Relaxed structures: Mo2RhNiAl4

Hydrostatic pressure was applied to Mo2RhNiAl4. The atoms and the lattice relaxed at each pressure.

Mo2RhNiAl4 (R-3m), relaxed in r2SCAN (VASP):
{"group": "R-3m", "cell": {"a": 4.306, "c": 20.68}, "sites": [["Al", "6c", 0, 0, 0.1267], ["Al", "6c", 0, 0, 0.3789], ["Mo", "6c", 0, 0, 0.2564], ["Ni", "3a", 0, 0, 0], ["Rh", "3b", 0, 0, 0.5]]}

Mo2RhNiAl4 (R-3m), relaxed in LDA (SIESTA):
{"group": "R-3m", "cell": {"a": 4.246, "c": 20.573}, "sites": [["Al", "6c", 0, 0, 0.1261], ["Al", "6c", 0, 0, 0.3774], ["Mo", "6c", 0, 0, 0.2548], ["Ni", "3a", 0, 0, 0], ["Rh", "3b", 0, 0, 0.5]]}

Mo2RhNiAl4 (R-3m), at 4 GPa, relaxed in PBE (VASP):
{"group": "R-3m", "cell": {"a": 4.292, "c": 20.764}, "sites": [["Al", "6c", 0, 0, 0.1263], ["Al", "6c", 0, 0, 0.3778], ["Mo", "6c", 0, 0, 0.255], ["Ni", "3a", 0, 0, 0], ["Rh", "3b", 0, 0, 0.5]]}

Mo2RhNiAl4 (R-3m), at 4 GPa, relaxed in LDA (SIESTA):
{"group": "R-3m", "cell": {"a": 4.216, "c": 20.445}, "sites": [["Al", "6c", 0, 0, 0.126], ["Al", "6c", 0, 0, 0.3772], ["Mo", "6c", 0, 0, 0.2547], ["Ni", "3a", 0, 0, 0], ["Rh", "3b", 0, 0, 0.5]]}

Mo2RhNiAl4 (R-3m), at 8 GPa, relaxed in PBE (VASP):
{"group": "R-3m", "cell": {"a": 4.26, "c": 20.632}, "sites": [["Al", "6c", 0, 0, 0.1262], ["Al", "6c", 0, 0, 0.3776], ["Mo", "6c", 0, 0, 0.2549], ["Ni", "3a", 0, 0, 0], ["Rh", "3b", 0, 0, 0.5]]}

Mo2RhNiAl4 (R-3m), at 8 GPa, relaxed in LDA (SIESTA):
{"group": "R-3m", "cell": {"a": 4.189, "c": 20.324}, "sites": [["Al", "6c", 0, 0, 0.1259], ["Al", "6c", 0, 0, 0.3771], ["Mo", "6c", 0, 0, 0.2546], ["Ni", "3a", 0, 0, 0], ["Rh", "3b", 0, 0, 0.5]]}

Mo2RhNiAl4 (R-3m), at 12 GPa, relaxed in PBE (VASP):
{"group": "R-3m", "cell": {"a": 4.232, "c": 20.51}, "sites": [["Al", "6c", 0, 0, 0.1261], ["Al", "6c", 0, 0, 0.3774], ["Mo", "6c", 0, 0, 0.2548], ["Ni", "3a", 0, 0, 0], ["Rh", "3b", 0, 0, 0.5]]}

Mo2RhNiAl4 (R-3m), at 12 GPa, relaxed in r2SCAN (VASP):
{"group": "R-3m", "cell": {"a": 4.216, "c": 20.327}, "sites": [["Al", "6c", 0, 0, 0.1264], ["Al", "6c", 0, 0, 0.3782], ["Mo", "6c", 0, 0, 0.2559], ["Ni", "3a", 0, 0, 0], ["Rh", "3b", 0, 0, 0.5]]}

Mo2RhNiAl4 (R-3m), at 12 GPa, relaxed in LDA (SIESTA):
{"group": "R-3m", "cell": {"a": 4.164, "c": 20.215}, "sites": [["Al", "6c", 0, 0, 0.1258], ["Al", "6c", 0, 0, 0.3769], ["Mo", "6c", 0, 0, 0.2545], ["Ni", "3a", 0, 0, 0], ["Rh", "3b", 0, 0, 0.5]]}
